Computed properties of Co2PtTe6 (P-31m)

The starting structure is a calculated one from the Alexandria database (agm005756104).

How was it computed?
Our DFT code relaxed the cell in r2SCAN, with our DFT code's soft PAW datasets, plane waves to 500 eV, Gaussian smearing of 0.1 eV. That geometry also served for the hybrid HSE06 (our DFT code). A copy was also relaxed with PBEsol (our DFT code) and the machine-learned potential PET-OMat-S.

Computing times, on virtual CPUs of a shared AMD EPYC server
Method | k-points | One run
r2SCAN (our DFT code) | 5×5×6 | 73 s on 1 CPU
r2SCAN (VASP) | 5×5×6 | not given
PBEsol (our DFT code) | 5×5×6 | 44 s on 1 CPU
r2SCAN (our DFT code, second run) | 5×5×6 | 41 s on 1 CPU
HSE06 (our DFT code) | 5×5×6 | 3 min on 6 CPUs
HSE03 (our DFT code) | 5×5×6 | 2.3 min on 6 CPUs
PET-OMat-S | n/a | under 1 s on 1 CPU
PBEsol+DMFT (w2dynamics) | 6×6×6 | not given
One run is the wall time to compute the 9-atom cell from scratch, at fixed geometry with those k-points, plus any analysis of its bands, orbitals and charges, which differs between methods. DMFT's k-points and times are for primitive cells, which can have fewer atoms, and one run covers its bands and all the iterations of its loop.

The properties listed below are for a state with no moment on Co. HSE06 tends to make a metal's bands too wide and its moments too large, so a GGA is often nearer to measurement. The density of states is a broadened average over interpolated bands, and can be 20% or more from the value at the Fermi level itself.

What does the calculation predict?
Property | Method and value
Formation energy (eV/atom) | r2SCAN gives −0.258, PBEsol gives −0.297, PET-OMat-S gives −0.283
Volume per atom (Å³) | r2SCAN gives 24.17, PBEsol gives 22.54, PET-OMat-S gives 24.14
Bulk modulus (GPa) | PBEsol gives 65, PET-OMat-S gives 44
Density of states at E_F (states/eV per atom) | r2SCAN gives 0.46, HSE06 gives 0.33, PBEsol gives 0.50
Shear modulus (GPa) | PBEsol gives 32, PET-OMat-S gives 20
Debye temperature from elasticity (K) | PBEsol gives 223, PET-OMat-S gives 178
Highest phonon at Γ (cm⁻¹) | PBEsol gives 244, PET-OMat-S gives 220

It has no band gap in r2SCAN, and the states at the Fermi level are mainly Te p and Co d. It has none in HSE06 or HSE03 either. Dynamical mean-field theory (PBEsol+DMFT in w2dynamics; U = 7.3 eV and J = 0.88 eV on Co d; a static U of 2 eV on Te p) describes the paramagnet at 600 K. Such results depend on U and J, and some true Mott insulators stay metals. The paramagnet is a Fermi liquid. It has a mass enhancement of 1.1 and no large unscreened d moment.

What is known of its stability?
At 0 K, PBEsol finds no imaginary vibration at the zone centre.

Where are the atoms?
Trigonal, P-31m (No. 162), with a = 6.706 Å, c = 5.584 Å
Co 2c (1/3, 2/3, 0)
Te 6k (0, 0.3486, 0.237)
Pt 1a (0, 0, 0)